Relaxed structures: In2GaSb3

Superlattices of In2GaSb3 and In2GaAs3 were built with (100) interfaces. Each has n planes of Sb and then n of As, and n was varied. Indices refer to the conventional cell of the ordered crystal (I-4m2). On the cubic axes of the simpler crystal in which Ga and In aren't told apart, (100) is of the type {110}. Each stands free: its atoms and lattice relaxed, so the two kinds of layer share one in-plane lattice. The two pure crystals are given unstrained, in the same structure.

In4Ga2Sb3As3 (P-4m2), 1 + 1 superlattice, relaxed in PBE (VASP):
{"group": "P-4m2", "cell": {"a": 4.433, "c": 18.877}, "sites": [["As", "1c", 0.5, 0.5, 0.5], ["As", "2f", 0.5, 0.5, 0.1742], ["Ga", "2g", 0, 0.5, 0.2449], ["In", "2g", 0, 0.5, 0.5812], ["In", "2g", 0, 0.5, 0.9074], ["Sb", "1a", 0, 0, 0], ["Sb", "2e", 0, 0, 0.3257]]}

In4Ga2Sb3As3 (P-4m2), 1 + 1 superlattice, relaxed in LDA (GPAW):
{"group": "P-4m2", "cell": {"a": 4.309, "c": 18.318}, "sites": [["As", "1c", 0.5, 0.5, 0.5], ["As", "2f", 0.5, 0.5, 0.1741], ["Ga", "2g", 0, 0.5, 0.245], ["In", "2g", 0, 0.5, 0.5811], ["In", "2g", 0, 0.5, 0.9075], ["Sb", "1a", 0, 0, 0], ["Sb", "2e", 0, 0, 0.3259]]}

In4Ga2Sb3As3 (Pmn21), 2 + 2 superlattice, relaxed in PBE (VASP):
{"group": "Pmn2_1", "cell": {"a": 4.435, "b": 8.949, "c": 18.695}, "sites": [["As", "2a", 0, 0.3814, 0.0751], ["As", "2a", 0, 0.3844, 0.7493], ["As", "2a", 0, 0.3844, 0.4248], ["Ga", "2a", 0, 0.1393, 0.0046], ["Ga", "2a", 0, 0.613, 0.9961], ["In", "2a", 0, 0.1384, 0.6693], ["In", "2a", 0, 0.1398, 0.3435], ["In", "2a", 0, 0.6131, 0.3315], ["In", "2a", 0, 0.6151, 0.6578], ["Sb", "2a", 0, 0.8689, 0.4231], ["Sb", "2a", 0, 0.8695, 0.7497], ["Sb", "2a", 0, 0.8711, 0.0751]]}

In4Ga2Sb3As3 (Pmn21), 2 + 2 superlattice, relaxed in LDA (GPAW):
{"group": "Pmn2_1", "cell": {"a": 4.311, "b": 8.703, "c": 18.135}, "sites": [["As", "2a", 0, 0.3817, 0.0753], ["As", "2a", 0, 0.3845, 0.4246], ["As", "2a", 0, 0.3848, 0.7494], ["Ga", "2a", 0, 0.1384, 0.0048], ["Ga", "2a", 0, 0.6139, 0.996], ["In", "2a", 0, 0.1384, 0.6695], ["In", "2a", 0, 0.1394, 0.3435], ["In", "2a", 0, 0.6133, 0.3314], ["In", "2a", 0, 0.6155, 0.6577], ["Sb", "2a", 0, 0.8688, 0.4229], ["Sb", "2a", 0, 0.8695, 0.7496], ["Sb", "2a", 0, 0.8709, 0.0752]]}
